Orthorhombic Ti2TaNbC4 from first principles

The starting structure is that of TaC (Fm-3m), with 1/2 of the Ta replaced by Ti and 1/4 of the Ta replaced by Nb in one ordered arrangement.

How was it computed?
The DFT code relaxed the cell in PBEsol, with the DFT code's soft PAW datasets, plane waves to 420 eV, Gaussian smearing of 0.1 eV. A copy was also relaxed with the hybrid HSE06.

Computing times, on virtual CPUs of a shared AMD EPYC server
Method | k-points | One run
PBEsol | 11×8×6 | 53 s on 1 CPU
r2SCAN | 11×8×6 | 1.9 min on 1 CPU
HSE06 | 9×7×5 | 2.6 min on 2 CPUs
One run is the wall time to compute the 8-atom cell from scratch, at fixed geometry with those k-points, plus any analysis of its bands, orbitals and charges, which differs between methods.

The formation energy's elemental references include diamond-cubic C. The resistivity is only the part that phonons cause in a perfect, ordered crystal, by the Boltzmann equation with harmonic phonons and no thermal expansion. In tests, half of 74 compounds measured 1.1 to 2 times r2SCAN's value, or 1.2 to 2.1 times PBEsol's, in part from their defects. A quarter measured more, carbides often several times as much, and a few about a third less than was computed. Spin-orbit coupling is left out, and can matter with Ta: in tests with Ta, W, Re, Ir and Pt, leaving it out put the resistivity 4 to 36% low. The mean over directions is the inverse of the mean conductivity, and is near a polycrystal's value. HSE06 tends to make a metal's bands too wide and its moments too large, so a GGA is often nearer to measurement.

Where are the atoms?
{"space_group": "Pmm2 (No. 25)", "abc_angstrom": [3.095, 4.379, 6.176], "angles": [90, 90, 90], "sites": [["C", "1b", 0, 0.5, 0.9963], ["C", "1c", 0.5, 0, 0.7446], ["C", "1b", 0, 0.5, 0.5031], ["C", "1c", 0.5, 0, 0.2558], ["Ti", "1d", 0.5, 0.5, 0.748], ["Ti", "1a", 0, 0, 0.5031], ["Nb", "1a", 0, 0, 0.9963], ["Ta", "1d", 0.5, 0.5, 0.2528]]}

What does the calculation predict?
Property | PBEsol | HSE06
Formation energy (eV/atom) | −0.835 | −0.918
Volume per atom (Å³) | 10.46 | 10.51
Resistivity from phonons at 300 K (mean over directions), in μΩ cm | 16.2 | n/a
Bulk modulus (GPa) | 299 | n/a

It has no band gap in PBEsol, and the states at the Fermi level are mainly Ti d and C p. It has none in HSE06 either.

What is known of its stability?
At 0 K, PBEsol finds no imaginary vibration in a supercell of 192 atoms.